Relaxed structures from a DFT study of Cl on F's site in CaF2 (Fm-3m)

They can include metastable forms and reference structures, such as a clean host or a free molecule. Learned potentials proposed many of the starting structures, and made any amorphous part.

A periodic cell (Ca39ClF77, charge +1, atomic moments summing to 0.9 μB), relaxed in r2SCAN:
117
Lattice="-8.1575 5.4383 8.1575 -8.1575 -8.1575 5.4383 8.1575 5.4383 8.1575" pbc="T T T"
F -1.376 -1.351 1.31
Ca -2.698 -0.007 2.739
F -4.011 -3.975 3.985
F -4.059 -1.326 4.069
F -1.328 -1.327 4.057
F -4.071 1.365 4.078
F -1.38 1.421 4.088
F 1.359 1.363 4.139
Ca -5.345 -5.232 5.233
Ca -2.676 -2.676 5.429
Ca -5.436 0.004 5.432
Ca 0.003 0.013 5.465
Ca -2.761 2.732 5.48
Ca 2.717 2.717 5.456
F -4.06 -4.07 6.741
F -6.804 4.032 6.748
F -9.242 -6.793 6.8
Cl -6.794 -6.794 6.797
F -6.796 -4.014 6.795
F -4.068 -1.359 6.785
F -6.794 -1.339 6.792
F -1.352 -1.347 6.799
F -6.795 1.361 6.788
F -4.086 1.361 6.81
F -1.369 1.373 6.797
F 1.356 1.368 6.816
F -4.108 4.102 6.826
F -1.378 4.093 6.83
F 1.355 4.09 6.805
F 4.066 4.08 6.789
Ca -5.441 -2.691 8.146
Ca -2.737 5.423 8.147
Ca -8.14 0.003 8.156
Ca -2.719 0.002 8.158
Ca -5.439 2.696 8.167
Ca 0 2.726 8.16
Ca -8.249 -5.235 8.36
F -4.11 -4.096 9.487
F -6.796 -1.355 9.524
F -4.086 -1.358 9.505
F -1.369 -1.37 9.518
F -9.507 -1.331 9.519
F -6.791 1.344 9.525
F -1.353 1.349 9.517
F -9.511 1.383 9.502
F -4.068 1.364 9.526
F 1.361 1.368 9.513
F -6.794 4.019 9.518
F -1.364 4.079 9.52
F 1.358 4.103 9.501
F 4.093 4.103 9.502
F -9.58 -3.984 9.617
F -6.804 -4.025 9.568
F -4.059 4.079 9.575
Ca -2.761 -2.726 10.836
Ca -10.842 0.02 10.844
Ca 2.72 2.779 10.82
Ca -8.155 -2.661 10.934
Ca -5.435 0 10.882
Ca 0.003 -0.009 10.85
Ca -8.153 2.703 10.874
Ca -2.676 2.68 10.884
Ca -0.011 5.431 10.867
Ca -5.348 5.24 11.079
F -4.072 -1.361 12.234
F -1.38 -1.414 12.234
F -12.217 -1.304 12.24
F -4.06 1.334 12.246
F -9.502 1.372 12.237
F -6.788 1.355 12.246
F 1.365 1.413 12.186
F -1.345 4.07 12.237
F 1.369 4.088 12.224
F -4.061 6.749 12.232
F -1.37 6.785 12.216
F 1.365 6.782 12.214
F -9.526 -1.343 12.255
F -6.793 -1.341 12.259
F -1.327 1.332 12.254
F -6.795 4.033 12.289
F -4.015 3.981 12.326
Ca 0.001 8.103 13.538
Ca -5.424 -2.707 13.587
Ca -8.169 0.01 13.606
Ca -2.7 0.014 13.576
Ca 0.005 2.74 13.599
Ca -2.684 5.423 13.627
Ca -5.439 2.664 13.653
F -4.08 6.786 14.933
F -1.422 9.429 14.856
F -12.506 -1.355 14.954
F -9.63 -1.358 14.957
F -6.798 -1.357 14.955
F -3.966 -1.357 14.956
F -6.801 1.338 14.972
F -4.066 1.343 14.967
F -9.523 1.362 14.951
F -1.38 1.357 15.009
F -6.799 4.073 14.957
F -4.086 4.08 14.981
F -1.353 4.061 14.967
F -1.352 6.774 14.955
Ca -0.091 10.679 16.114
Ca -10.897 0.021 16.325
Ca -5.424 -0.008 16.323
Ca -8.159 2.715 16.312
Ca -2.751 2.754 16.332
Ca -5.452 5.44 16.314
Ca -2.751 8.129 16.297
F -9.536 1.35 17.646
F -4.085 6.802 17.65
F -6.803 1.351 17.664
F -4.091 1.364 17.684
F -6.803 4.073 17.655
F -4.08 4.096 17.691
Ca -5.441 2.726 19.014
F -6.797 4.081 20.33

A periodic cell (Ca39ClF77, charge +3, atomic moments summing to 0.9 μB), relaxed in r2SCAN:
117
Lattice="-8.1575 5.4383 8.1575 -8.1575 -8.1575 5.4383 8.1575 5.4383 8.1575" pbc="T T T"
F -1.327 -1.402 1.413
Ca -2.743 -0.003 2.75
F 1.54 1.359 3.868
F -4.061 -4.034 4.08
F -4.115 -1.351 4.085
F -1.376 -1.351 4.106
F -4.054 1.352 4.079
F -1.217 1.361 4.072
Ca -2.732 -2.665 5.446
Ca -5.449 0.01 5.444
Ca -2.685 2.678 5.393
Ca -5.323 -5.266 5.496
Ca 2.779 2.8 5.496
Ca -0.087 -0.03 5.562
F -6.966 -6.629 6.163
F 1.34 1.387 6.681
F -4.08 4.048 6.718
F -6.79 -4.012 6.802
F -4.061 -3.962 6.844
F -1.386 -1.363 6.843
F -6.827 -1.307 6.797
F -4.108 -1.324 6.8
F -6.804 1.438 6.804
F -4.084 1.373 6.782
F -1.386 1.367 6.811
F -1.37 4.09 6.762
F 1.359 4.107 6.796
F 4.087 4.113 6.83
F -6.818 4.28 6.864
Ca -8.225 -5.334 8.066
Ca -2.772 -0.001 8.143
Ca -5.392 2.704 8.111
Ca -0.019 2.77 8.118
Ca 7.943 5.374 8.149
Ca -5.474 -2.646 8.181
Ca -8.153 0.028 8.187
F -4.027 4.064 9.438
F -9.514 -4.074 9.484
F -6.811 -4.144 9.511
F -4.094 -3.983 9.546
F -9.534 -1.353 9.525
F -6.821 -1.329 9.532
F -4.106 -1.319 9.54
F -1.385 -1.31 9.509
F -9.562 1.341 9.546
F -4.136 1.344 9.509
F -1.408 1.42 9.473
F 1.306 1.389 9.455
F -6.831 1.466 9.53
F 1.33 4.08 9.512
F 4.074 4.082 9.538
F -6.728 4.144 9.595
F -1.482 4.179 9.568
Ca -0.095 0.114 10.779
Cl -6.558 5.494 10.794
Ca -8.153 -2.71 10.859
Ca -2.734 -2.659 10.89
Ca -10.926 -0.001 10.858
Ca -5.485 0.005 10.905
Ca -2.778 2.529 10.883
Ca 2.705 2.718 10.867
Ca 0.095 5.442 10.882
Ca -3.147 5.477 10.892
Ca -8.266 2.6 10.961
F -12.47 -1.35 12.209
F -9.573 -1.339 12.222
F -4.054 -1.342 12.25
F -1.225 -1.327 12.211
F 1.353 1.2 12.206
F -1.377 1.38 12.23
F 1.324 4.025 12.234
F -1.482 4.165 12.178
F -1.435 6.765 12.2
F -6.832 -1.349 12.253
F -9.574 1.327 12.285
F -4.118 1.329 12.261
F -6.835 1.36 12.279
F -4.034 4.043 12.309
F 1.343 6.791 12.255
F -3.963 6.912 12.342
F -6.897 3.992 12.382
Ca -10.925 -2.701 13.36
Ca -5.447 -2.7 13.603
Ca -8.184 -0.003 13.635
Ca -2.746 -0.001 13.619
Ca -0.012 2.736 13.589
Ca -0.018 8.161 13.605
Ca -5.42 2.689 13.665
Ca -2.73 5.455 13.853
F -12.168 -1.23 14.92
F -1.377 1.385 14.914
F -9.637 -1.396 15.035
F -6.831 -1.352 14.962
F -4.096 -1.366 14.964
F -1.405 -1.372 14.973
F -9.488 1.406 14.975
F -6.802 1.365 14.995
F -4.069 1.355 14.966
F -4.11 4.084 15.02
F -1.344 4.077 14.971
F -4.117 6.82 15.04
F -1.354 6.826 15.002
F -1.421 9.496 14.956
F -6.818 4.095 15.056
Ca -5.437 -0.021 16.305
Ca -2.717 2.722 16.324
Ca -10.852 0.273 16.356
Ca -8.142 2.739 16.367
Ca -5.472 5.451 16.36
Ca -2.759 8.16 16.364
F -4.051 1.321 17.64
F -6.796 1.33 17.693
F -9.492 1.419 17.731
F -4.096 4.052 17.671
F -4.123 6.787 17.703
F -6.818 4.086 17.929
Ca -5.379 2.618 18.931

A periodic cell (Ca39ClF77, charge +2), relaxed in r2SCAN:
117
Lattice="-8.1575 5.4383 8.1575 -8.1575 -8.1575 5.4383 8.1575 5.4383 8.1575" pbc="T T T"
F -1.444 -1.448 1.396
Ca -2.742 0.007 2.732
F 1.344 1.34 2.92
F -3.947 -3.944 3.983
F -4.071 -1.329 4.074
F -1.326 -1.329 4.073
F -4.038 1.372 4.08
F -1.232 1.42 4.109
F -6.796 -6.805 4.646
Ca -5.146 -5.143 5.338
Ca -2.654 -2.655 5.437
Ca -5.439 -0.002 5.425
Ca -0.069 -0.069 5.513
Ca -2.736 2.717 5.465
Ca 2.786 2.798 5.481
Cl -6.797 -6.807 6.513
F 1.35 1.369 6.554
F -6.787 -4.046 6.774
F -3.998 -3.999 6.814
F -6.799 -1.353 6.782
F -1.363 -1.368 6.833
F -4.083 -1.347 6.784
F -1.38 1.344 6.805
F -6.808 1.374 6.783
F -4.096 1.364 6.793
F -6.873 4.123 6.785
F -4.098 4.091 6.807
F -1.364 4.081 6.781
F 1.365 4.098 6.786
F 4.067 4.096 6.807
Ca -8.154 -0.012 8.147
Ca -5.454 2.68 8.141
Ca -0.008 2.736 8.108
Ca -8.421 -5.182 8.164
Ca -5.449 -2.698 8.155
Ca -2.755 -0.001 8.159
F 1.332 1.358 9.417
F -6.86 -4.209 9.523
F -4.097 -4.092 9.494
F -9.618 -3.979 9.549
F -6.805 -1.411 9.512
F -4.101 -1.368 9.507
F -1.373 -1.351 9.512
F -9.52 -1.347 9.499
F -6.804 1.334 9.518
F -4.088 1.344 9.518
F -9.512 1.355 9.507
F -1.358 1.354 9.49
F -6.808 4.033 9.537
F -4.006 3.999 9.468
F -1.349 4.069 9.493
F 1.351 4.077 9.486
F 4.073 4.086 9.497
Ca -2.752 -2.717 10.827
Ca -10.836 0.004 10.833
Ca -0.053 0.046 10.823
Ca 2.72 2.763 10.812
Ca -8.163 -2.691 10.896
Ca -5.447 -0.002 10.877
Ca -8.149 2.69 10.896
Ca -2.664 2.655 10.864
Ca -5.182 5.173 10.901
Ca -0.001 5.425 10.851
F -4.06 -1.37 12.216
F -1.305 -1.436 12.208
F -12.29 -1.296 12.21
F -9.535 -1.349 12.227
F -6.803 -1.335 12.234
F -4.072 1.332 12.232
F -1.324 1.319 12.228
F 1.435 1.295 12.166
F -9.486 1.365 12.247
F -6.78 1.406 12.246
F 1.374 4.048 12.208
F -1.342 4.065 12.214
F -1.409 6.772 12.224
F 1.355 6.769 12.22
F -3.983 3.964 12.278
F -6.733 4.207 12.299
F -4.208 6.735 12.259
Ca -10.847 -2.714 13.574
Ca -5.446 -2.696 13.595
Ca -8.15 0.009 13.607
Ca -2.752 -0.015 13.57
Ca -5.438 2.689 13.638
Ca 0.009 2.747 13.559
Ca -2.704 5.417 13.616
Ca -0.014 8.097 13.55
F -9.516 -1.358 14.949
F -1.438 1.429 14.89
F -1.358 4.069 14.942
F -1.496 9.372 14.865
F -12.202 -1.353 14.956
F -6.801 -1.36 14.951
F -4.082 -1.361 14.951
F -1.397 -1.375 14.955
F -9.5 1.367 14.966
F -6.802 1.361 14.975
F -4.087 1.352 14.959
F -6.828 4.068 15.044
F -4.114 4.098 14.953
F -4.108 6.788 14.955
F -1.369 6.758 14.959
Ca -0.308 10.569 16.227
Ca -10.859 -0.007 16.321
Ca -5.442 -0.017 16.308
Ca -2.78 2.776 16.297
Ca -5.463 5.427 16.312
Ca -2.788 8.077 16.321
Ca -8.16 2.69 16.362
F -9.525 1.348 17.671
F -6.793 1.335 17.685
F -4.09 1.348 17.67
F -4.104 4.075 17.667
F -4.118 6.764 17.664
F -6.803 4.064 17.892
Ca -5.387 2.648 19.009

A periodic cell (Ca20ClF39, charge +2), relaxed in r2SCAN:
60
Lattice="-2.7192 5.4383 8.1575 8.1575 5.4383 2.7192 -8.1575 5.4383 -2.7192" pbc="T T T"
F -4.127 4.027 -1.331
F -4.196 6.554 -1.123
Ca -2.679 2.684 -0.037
Ca -0.093 5.492 -0.027
Ca -0.236 10.637 -0.011
Ca -2.784 8.135 0.067
Ca -5.447 5.133 0.254
F -6.845 6.761 1.043
F 1.341 4.007 1.248
F -1.384 4.101 1.327
F 1.327 6.773 1.331
F -4.135 9.513 1.313
F -3.995 3.982 1.426
F -4.142 6.724 1.391
F -1.407 6.786 1.417
F -1.475 9.437 1.388
F 1.244 9.521 1.431
Ca -0.093 2.841 2.717
Ca 2.716 5.447 2.682
Ca -5.48 8.177 2.652
Ca -2.748 10.894 2.688
Ca -2.728 5.445 2.764
Ca -0.051 8.097 2.763
F 1.329 4.07 4.032
F 1.386 6.748 4.05
F 4.136 6.777 4.017
F -4.104 6.859 4.034
F -4.139 9.545 4.007
F -1.401 9.565 4.012
F -1.434 12.335 4.007
F -1.367 4.137 4.098
F 6.984 6.77 4.051
F 1.272 9.396 4.147
F -9.57 9.594 4.078
F -6.828 9.6 4.073
F -4.116 12.214 4.078
F -1.377 6.833 4.287
Ca -2.826 8.26 5.345
Ca -0.062 11.029 5.274
Ca 0.046 5.426 5.41
Ca 2.782 8.123 5.414
Ca -5.438 10.84 5.386
Ca -2.776 13.608 5.423
Cl -8.411 11.93 5.965
F -1.459 9.654 6.61
F 1.505 9.836 6.58
F 1.305 7.043 6.723
F 1.269 12.37 6.674
F -4.01 6.777 6.758
F -4.129 9.523 6.759
F 4.087 9.53 6.811
F -4.241 12.233 6.805
F -1.44 12.281 6.77
F -1.494 6.806 7.32
Ca 0.111 8.798 7.82
Ca 2.772 10.972 8.103
Ca -0.051 13.609 8.142
F 1.361 12.216 9.445
F 3.962 9.447 9.487
F 1.383 9.497 9.465

A periodic cell (Ca20ClF39, charge +1, atomic moments summing to 0.9 μB), relaxed in r2SCAN:
60
Lattice="-2.7192 5.4383 8.1575 8.1575 5.4383 2.7192 -8.1575 5.4383 -2.7192" pbc="T T T"
Cl -6.797 6.837 -1.364
F -4.037 4.038 -1.338
F -4.16 6.783 -1.322
Ca -2.659 2.676 -0.022
Ca -0.004 5.457 0
Ca -2.779 8.115 0.016
Ca -5.292 5.218 0.13
F -6.761 6.822 1.264
F -4.101 9.498 1.345
F -1.401 9.477 1.333
F -3.985 3.987 1.419
F -1.374 4.109 1.376
F 1.359 4.149 1.355
F -4.092 6.74 1.384
F -1.371 6.801 1.381
F 1.359 6.81 1.357
F 1.359 9.476 1.356
Ca 2.723 5.457 2.712
Ca 0.003 8.143 2.725
Ca -5.437 8.187 2.716
Ca -2.718 10.857 2.707
Ca -2.716 5.478 2.765
Ca -0.144 2.932 2.866
F 6.878 6.782 4.035
F -1.348 9.545 4.05
F -1.377 12.286 4.05
F 1.333 4.122 4.121
F -4.079 6.834 4.075
F -1.343 6.834 4.14
F 1.38 6.799 4.095
F 4.135 6.771 4.057
F -9.542 9.488 4.067
F -6.811 9.543 4.102
F -4.08 9.525 4.076
F 1.385 9.489 4.084
F -4.08 12.204 4.075
F -1.431 4.175 4.178
Ca 2.765 8.118 5.439
Ca -2.721 8.188 5.434
Ca -5.441 10.857 5.445
Ca -0.005 10.922 5.373
Ca -2.765 13.556 5.431
Ca 0.006 5.481 5.497
F -1.332 9.561 6.747
F 1.43 9.614 6.689
F 1.344 12.273 6.732
F -4.065 6.741 6.767
F 1.376 6.847 6.821
F -4.057 9.498 6.806
F 4.078 9.518 6.795
F -4.136 12.21 6.813
F -1.381 12.238 6.776
F -1.397 6.822 6.885
Ca 0.144 8.371 8.002
Ca -2.867 16.094 8.021
Ca 2.716 10.916 8.104
Ca -0.004 13.581 8.147
F 3.984 9.425 9.451
F 1.373 9.548 9.493
F 1.371 12.239 9.488

A periodic cell (Ca20ClF39, charge +4), relaxed in HSE06:
60
Lattice="-2.7192 5.4383 8.1575 8.1575 5.4383 2.7192 -8.1575 5.4383 -2.7192" pbc="T T T"
F -6.717 6.605 -1.688
Cl -6.661 5.426 -0.213
Ca -2.714 2.463 -0.125
Ca -3.189 5.412 -0.067
Ca -2.78 8.373 -0.084
F -6.708 6.753 0.947
F -1.512 4.093 1.195
F 1.316 3.999 1.272
F 1.309 6.835 1.276
F -4.018 6.86 1.338
F -1.306 9.438 1.302
F -4.09 9.588 1.263
F -4.055 4.018 1.357
F -1.49 6.635 1.359
F 1.399 9.481 1.393
Ca -0.192 2.861 2.591
Ca 2.682 5.464 2.627
Ca -5.387 8.194 2.593
Ca -2.698 10.891 2.646
Ca -0.203 7.917 2.682
Ca -2.819 5.433 2.932
F 1.413 9.742 3.816
F 1.324 3.998 3.931
F -6.783 9.469 3.917
F -4.082 9.574 3.938
F -1.416 4.058 4.044
F 6.867 6.74 3.988
F 4.083 6.761 3.983
F -4.166 6.861 4.039
F 1.326 6.855 3.996
F -1.314 9.482 3.997
F -4.092 12.244 4.008
F -1.302 12.237 4.012
F -9.514 9.67 4.079
F -1.436 6.762 4.306
Ca -5.511 10.892 5.123
Ca 0.072 5.312 5.291
Ca -2.874 8.293 5.302
Ca 2.779 8.107 5.361
Ca -2.777 13.555 5.401
Ca -0.192 10.844 5.475
F 1.295 12.218 6.513
F -6.77 9.465 6.637
F 1.319 9.503 6.571
F -3.886 6.798 6.7
F 1.132 6.781 6.683
F -1.422 9.319 6.749
F -4.22 9.587 6.746
F -1.43 12.223 6.749
F -6.723 12.324 6.667
F 4.015 9.476 6.781
F -4.193 12.171 6.867
Ca 2.66 10.882 7.971
Ca 0.076 13.556 7.999
Ca 0.132 8.259 8.116
Ca -2.665 10.845 8.106
F 1.375 12.206 9.341
F 4.011 9.506 9.397
F 1.332 9.61 9.397
Ca 5.249 10.739 10.726

A periodic cell (Ca20ClF39, charge +3, net moment 1 μB), relaxed in HSE06:
60
Lattice="-2.7192 5.4383 8.1575 8.1575 5.4383 2.7192 -8.1575 5.4383 -2.7192" pbc="T T T"
Cl -6.575 5.435 -0.202
Ca -2.741 2.466 -0.112
Ca -3.198 5.412 -0.072
Ca -2.739 8.376 -0.065
F 1.166 1.53 0.608
F -6.652 6.708 1.017
F -1.483 4.087 1.177
F 1.339 4.14 1.289
F 1.317 6.904 1.268
F -1.282 9.441 1.313
F -4.075 9.581 1.286
F 1.464 9.556 1.345
F -4.033 4.018 1.368
F -1.443 6.648 1.382
F -3.964 6.87 1.356
Ca -0.11 2.776 2.487
Ca 2.688 5.454 2.63
Ca -5.387 8.162 2.594
Ca -0.153 7.978 2.737
Ca -2.719 10.892 2.663
Ca -2.773 5.432 2.926
F 1.342 3.928 3.928
F -6.789 9.468 3.919
F -1.37 4.027 3.978
F 1.309 6.711 3.98
F 6.746 6.72 3.992
F -4.144 6.843 4.041
F 4.034 6.773 3.992
F -1.443 9.48 4.006
F -9.525 9.641 4.037
F -4.128 9.561 3.96
F -1.278 12.226 3.992
F -4.102 12.255 4.012
F 1.212 9.396 4.051
F -1.432 6.755 4.343
Ca -5.525 10.912 5.125
Ca 0.075 5.273 5.273
Ca 2.718 8.143 5.343
Ca -2.887 8.293 5.341
Ca -0.13 10.804 5.422
Ca -2.742 13.56 5.377
F 1.312 12.218 6.537
F -6.738 9.445 6.624
F -3.955 6.784 6.695
F 1.136 6.784 6.663
F -1.414 9.369 6.73
F 1.345 9.525 6.688
F -4.212 9.605 6.749
F -1.408 12.217 6.716
F -6.741 12.316 6.672
F 4.045 9.49 6.778
F -4.196 12.184 6.871
Ca 2.676 10.873 8.008
Ca 0.065 13.551 8.002
Ca 0.103 8.269 8.131
Ca -2.649 10.885 8.098
F 4.048 9.505 9.408
F 1.361 9.591 9.448
F 1.362 12.199 9.351
Ca 5.291 10.785 10.763

A periodic cell (Ca20ClF39, charge +2), relaxed in HSE06:
60
Lattice="-2.7192 5.4383 8.1575 8.1575 5.4383 2.7192 -8.1575 5.4383 -2.7192" pbc="T T T"
Cl -6.83 6.826 -1.364
F -4.051 4.176 -1.298
F -5.004 6.83 -1.332
Ca -2.699 2.756 -0.073
Ca -0.05 5.469 0.007
Ca -2.734 8.195 0.068
Ca -5.406 5.17 0.258
F -0.502 1.392 1.326
F -4.071 6.721 1.287
F -1.38 9.607 1.291
F -4.024 3.962 1.436
F -1.375 4.039 1.401
F 1.362 4.159 1.358
F -6.807 6.823 1.391
F -1.367 6.835 1.366
F 1.362 6.8 1.357
F -4.098 9.481 1.367
F 1.363 9.481 1.355
Ca -2.711 5.47 2.747
Ca 2.774 5.47 2.706
Ca -5.45 8.134 2.731
Ca 0.019 8.137 2.719
Ca -2.743 10.775 2.766
Ca -0.043 3.034 2.966
F -1.393 12.316 3.942
F -9.478 9.443 4.014
F -1.354 9.529 4.045
F 4.369 6.749 4.053
F -4.078 6.787 4.073
F -1.308 6.826 4.073
F 1.482 6.802 4.119
F 1.323 9.444 4.136
F -6.799 9.527 4.104
F -4.075 9.457 4.074
F -4.076 12.151 4.074
F -1.412 4.2 4.182
F 1.399 4.169 4.156
Ca -2.702 8.134 5.418
Ca -5.405 10.771 5.381
Ca -0.048 10.957 5.375
Ca -2.781 13.54 5.387
Ca 0.052 5.522 5.498
Ca 2.781 8.102 5.484
F -1.398 9.607 6.715
F 1.411 9.634 6.692
F -1.345 6.821 6.761
F -4.054 9.478 6.783
F 4.079 9.501 6.794
F -4.368 12.186 6.817
F -1.479 12.241 6.754
F 1.31 12.264 6.796
F -4.083 6.72 6.852
F 1.398 6.875 6.939
Ca 0.039 8.467 7.907
Ca -2.755 16.044 7.887
Ca 2.711 10.906 8.12
Ca -0.015 13.575 8.153
F 4.023 9.399 9.432
F 1.376 9.47 9.47
F 1.372 12.273 9.504

A periodic cell (Ca20ClF39, charge +1, net moment 1 μB), relaxed in HSE06:
60
Lattice="-2.7192 5.4383 8.1575 8.1575 5.4383 2.7192 -8.1575 5.4383 -2.7192" pbc="T T T"
Cl -6.797 6.799 -1.362
F -4.388 6.797 -1.352
F -4.037 4.07 -1.303
Ca -2.638 2.693 -0.015
Ca -0.022 5.456 0.005
Ca -2.797 8.132 0.01
Ca -5.342 5.226 0.187
F -1.377 6.811 1.35
F -1.397 9.508 1.298
F -3.995 3.983 1.422
F -1.358 4.091 1.405
F 1.361 4.151 1.357
F -4.085 6.737 1.369
F -6.801 6.824 1.412
F 1.361 6.797 1.357
F -4.1 9.489 1.353
F 1.362 9.461 1.357
Ca 2.745 5.457 2.709
Ca 0.008 8.146 2.706
Ca -5.449 8.165 2.735
Ca -2.701 10.833 2.723
Ca -2.712 5.471 2.755
Ca -0.079 2.938 2.909
F -9.521 9.472 4.049
F -1.342 9.54 4.045
F -1.388 12.295 4.04
F 1.361 4.142 4.131
F -4.077 6.814 4.076
F -1.328 6.827 4.061
F 1.424 6.803 4.088
F 4.23 6.762 4.068
F 7.11 6.798 4.065
F -6.812 9.54 4.106
F -4.077 9.512 4.076
F 1.367 9.472 4.103
F -4.077 12.185 4.076
F -1.412 4.167 4.17
Ca 2.778 8.111 5.446
Ca -2.704 8.166 5.418
Ca -5.453 10.833 5.43
Ca -0.016 10.937 5.391
Ca -2.775 13.548 5.425
Ca 0.02 5.499 5.481
F -1.353 6.824 6.74
F -1.357 9.58 6.741
F 1.417 9.605 6.7
F -4.069 6.737 6.783
F 1.392 6.857 6.831
F -4.053 9.489 6.799
F 4.081 9.51 6.796
F -4.227 12.201 6.804
F -1.42 12.242 6.783
F 1.332 12.265 6.809
Ca 0.083 8.378 7.961
Ca -2.811 16.104 7.965
Ca 2.715 10.909 8.116
Ca -0.004 13.584 8.166
F 3.998 9.422 9.449
F 1.362 9.529 9.467
F 1.381 12.249 9.521

A periodic cell (Ca20ClF39), relaxed in HSE06:
60
Lattice="-2.7192 5.4383 8.1575 8.1575 5.4383 2.7192 -8.1575 5.4383 -2.7192" pbc="T T T"
Cl -6.797 6.802 -1.364
F -4.05 4.053 -1.331
Ca -2.692 2.684 0
Ca -2.748 8.121 -0.007
Ca -5.319 5.309 0.112
F -1.365 6.796 1.342
F -4.103 9.493 1.343
F -1.392 9.493 1.325
F -4.014 4.019 1.408
F -1.366 4.101 1.384
F 1.357 4.176 1.358
F -4.076 6.768 1.382
F 1.36 6.802 1.356
F 4.084 6.795 1.368
F 1.357 9.428 1.355
F -6.793 6.814 1.459
Ca 2.705 5.444 2.711
Ca -2.715 5.469 2.742
Ca -5.456 8.173 2.73
Ca 0.005 8.157 2.703
Ca -2.734 10.866 2.7
Ca -0.115 2.854 2.834
F -1.36 6.826 4.038
F -1.41 4.144 4.141
F 1.327 4.106 4.107
F -4.079 6.815 4.076
F 1.347 6.804 4.081
F 4.042 6.775 4.075
F 6.695 6.784 4.078
F -9.547 9.503 4.071
F -6.811 9.549 4.1
F -4.079 9.519 4.075
F -1.347 9.548 4.052
F 1.388 9.499 4.08
F -4.078 12.224 4.075
F -1.383 12.273 4.078
Ca 2.745 8.133 5.43
Ca -2.702 8.174 5.421
Ca 0.004 10.918 5.407
Ca -2.745 13.571 5.44
Ca -0.003 5.479 5.463
Ca -5.424 10.867 5.452
F -1.359 6.821 6.689
F 1.411 9.583 6.728
F -4.081 6.766 6.771
F 1.385 6.835 6.792
F -4.055 9.492 6.807
F -1.328 9.55 6.765
F 4.079 9.52 6.796
F -6.693 12.22 6.793
F -4.041 12.214 6.794
F -1.346 12.245 6.788
F 1.359 12.267 6.831
Ca 0.114 8.292 8.03
Ca 2.714 10.907 8.128
Ca -2.706 10.884 8.159
Ca -0.006 13.596 8.168
F 1.362 9.537 9.484
F 4.013 9.458 9.464
Ca 5.317 10.746 10.762

A periodic cell (Ca20ClF39, charge +3, net moment 1 μB), relaxed in DD-RSH-CAM:
60
Lattice="-2.7192 5.4383 8.1575 8.1575 5.4383 2.7192 -8.1575 5.4383 -2.7192" pbc="T T T"
Cl -6.559 5.411 -0.161
Ca -2.741 2.466 -0.109
Ca -3.17 5.415 -0.073
Ca -2.744 8.383 -0.079
F 1.111 1.585 0.549
F -6.662 6.622 1.064
F -1.482 4.079 1.152
F 1.345 4.153 1.291
F -3.94 6.875 1.343
F 1.314 6.905 1.267
F -1.281 9.434 1.305
F -4.075 9.58 1.28
F -4.01 4.026 1.371
F -1.443 6.62 1.388
F 1.465 9.574 1.406
Ca -0.111 2.776 2.462
Ca 2.685 5.457 2.63
Ca -5.386 8.15 2.591
Ca -0.174 7.956 2.722
Ca -2.723 10.884 2.664
Ca -2.77 5.43 2.926
F 1.343 3.909 3.924
F -6.788 9.465 3.912
F -1.368 4.026 3.971
F 1.304 6.725 3.976
F 6.73 6.708 3.996
F -4.142 6.837 4.037
F 4.031 6.774 3.995
F 1.203 9.423 4.021
F -1.433 9.48 4.007
F -9.52 9.647 4.045
F -4.128 9.555 3.954
F -4.098 12.249 4.021
F -1.283 12.222 3.989
F -1.435 6.749 4.326
Ca -5.526 10.898 5.12
Ca 0.083 5.266 5.258
Ca -2.891 8.293 5.337
Ca 2.737 8.136 5.351
Ca -0.147 10.827 5.444
Ca -2.742 13.574 5.377
F -6.712 9.45 6.632
F 1.305 12.22 6.566
F -3.977 6.79 6.693
F 1.159 6.775 6.657
F -1.417 9.399 6.725
F 1.341 9.52 6.667
F -4.21 9.619 6.741
F -1.414 12.235 6.721
F -6.716 12.31 6.663
F 4.043 9.493 6.779
F -4.203 12.181 6.901
Ca 2.67 10.874 8.008
Ca 0.065 13.563 8.023
Ca 0.095 8.262 8.125
Ca -2.647 10.887 8.103
F 4.05 9.515 9.413
F 1.356 9.59 9.439
F 1.359 12.198 9.364
Ca 5.29 10.802 10.766

A periodic cell (Ca20ClF39, charge +2), relaxed in DD-RSH-CAM:
60
Lattice="-2.7192 5.4383 8.1575 8.1575 5.4383 2.7192 -8.1575 5.4383 -2.7192" pbc="T T T"
Cl -6.829 6.828 -1.363
F -4.05 4.178 -1.292
F -5.048 6.83 -1.333
Ca -2.702 2.758 -0.075
Ca -0.05 5.466 0.002
Ca -2.731 8.197 0.07
Ca -5.399 5.17 0.264
F -0.457 1.393 1.325
F -4.068 6.718 1.287
F -1.381 9.61 1.285
F -4.026 3.959 1.433
F -1.373 4.043 1.405
F 1.362 4.163 1.358
F -6.806 6.822 1.396
F -1.362 6.837 1.368
F 1.362 6.8 1.357
F -4.097 9.478 1.37
F 1.363 9.476 1.356
Ca 2.773 5.466 2.711
Ca -5.452 8.139 2.732
Ca 0.021 8.138 2.727
Ca -2.716 5.468 2.751
Ca -2.75 10.774 2.768
Ca -0.054 3.035 2.972
F -1.391 12.317 3.946
F 4.367 6.748 4.049
F -9.484 9.443 4.018
F -1.356 9.531 4.044
F -4.078 6.79 4.072
F -1.308 6.826 4.073
F 1.481 6.8 4.121
F 1.328 9.444 4.134
F -6.797 9.529 4.106
F -4.075 9.459 4.074
F -4.076 12.15 4.074
F -1.414 4.203 4.181
F 1.391 4.165 4.152
Ca -2.701 8.138 5.416
Ca -5.399 10.77 5.379
Ca -0.047 10.951 5.375
Ca -2.78 13.545 5.383
Ca 0.051 5.513 5.498
Ca 2.781 8.108 5.488
F -1.391 9.602 6.719
F 1.411 9.637 6.693
F -1.345 6.822 6.755
F -4.055 9.475 6.782
F 4.079 9.498 6.794
F -4.367 12.185 6.82
F -1.479 12.238 6.752
F 1.311 12.263 6.796
F -4.085 6.717 6.853
F 1.396 6.876 6.933
Ca 0.05 8.467 7.903
Ca -2.761 16.045 7.881
Ca 2.716 10.905 8.116
Ca -0.017 13.576 8.144
F 4.025 9.396 9.434
F 1.375 9.473 9.466
F 1.366 12.275 9.502
